Relaxed structures: Pt3TeSSe4

One point defect at a time was put into Pt3TeSSe4: S-on-Se antisite (site 2 of 4); S-on-Se antisite (site 4 of 4). The perfect cell has 27 atoms. Its lattice was held, and the atoms relaxed.

A neutral S-on-Se antisite (site 2 of 4) in Pt3TeSSe4 (Cm), 27-atom cell, relaxed in PBEsol (VASP):
27
Lattice="1.1666 0 -8.1096 5.9044 -5.67 0.4633 -5.9044 -5.67 -0.4633" pbc="T T T"
Se -2.569 -5.67 -7.325
Se 3.336 -7.547 -6.879
Se 3.336 -3.793 -6.879
Se 0.574 -9.425 -6.615
Se 0.547 -5.67 -6.575
Se 0.574 -1.915 -6.615
Pt 2.716 -9.438 -5.299
Pt 2.71 -5.67 -5.299
Pt 2.716 -1.902 -5.299
Se -1.056 -7.561 -4.385
Se -1.056 -3.779 -4.385
Te -3.843 -5.67 -4.073
Se 4.844 -5.67 -3.929
Te 2.033 -7.552 -3.598
Te 2.033 -3.788 -3.598
Pt -1.546 -9.453 -2.785
Pt -1.538 -5.67 -2.765
Pt -1.546 -1.887 -2.785
Se 0.662 -9.437 -1.547
S 0.537 -5.67 -1.494
Se 0.662 -1.903 -1.547
S -2.023 -7.566 -1.324
S -2.023 -3.774 -1.324
S 3.902 -5.67 -0.858
Pt -5.89 -5.67 -0.499
Pt 0.001 -7.525 -0.049
Pt 0.001 -3.815 -0.049

A neutral S-on-Se antisite (site 4 of 4) in Pt3TeSSe4 (Cm), 27-atom cell, relaxed in PBEsol (VASP):
27
Lattice="1.1666 0 -8.1096 5.9044 -5.67 0.4633 -5.9044 -5.67 -0.4633" pbc="T T T"
Se -2.574 -5.67 -7.334
Se 3.352 -7.571 -6.871
Se 3.352 -3.769 -6.871
S 0.688 -5.67 -6.661
Se 0.548 -9.435 -6.581
Se 0.548 -1.905 -6.581
Pt 2.708 -9.452 -5.3
Pt 2.692 -5.67 -5.331
Pt 2.708 -1.888 -5.3
Se -1.066 -7.563 -4.387
Se -1.066 -3.777 -4.387
Te -3.87 -5.67 -4.069
Se 4.807 -5.67 -3.931
Te 2.024 -7.557 -3.62
Te 2.024 -3.783 -3.62
Pt -1.564 -9.447 -2.781
Pt -1.551 -5.67 -2.784
Pt -1.564 -1.893 -2.781
Se 0.664 -5.67 -1.56
Se 0.632 -9.435 -1.521
Se 0.632 -1.905 -1.521
S -2.013 -7.547 -1.311
S -2.013 -3.793 -1.311
S 3.884 -5.67 -0.857
Pt 0.014 -7.531 -0.014
Pt 0.014 -3.809 -0.014
Pt 5.895 -5.67 0.447
